Relaxed structures: CeO

In CeO, every Ce atom was replaced by Ni, Zr or La. Each began in the structure of CeO, and the atoms and the lattice relaxed within its symmetry.

ZrO (Fm-3m), unstable to distortion according to a learned potential, relaxed in PBEsol (VASP):
{"group": "Fm-3m", "cell": {"a": 4.541}, "sites": [["O", "4b", 0, 0, 0.5], ["Zr", "4a", 0, 0, 0]]}
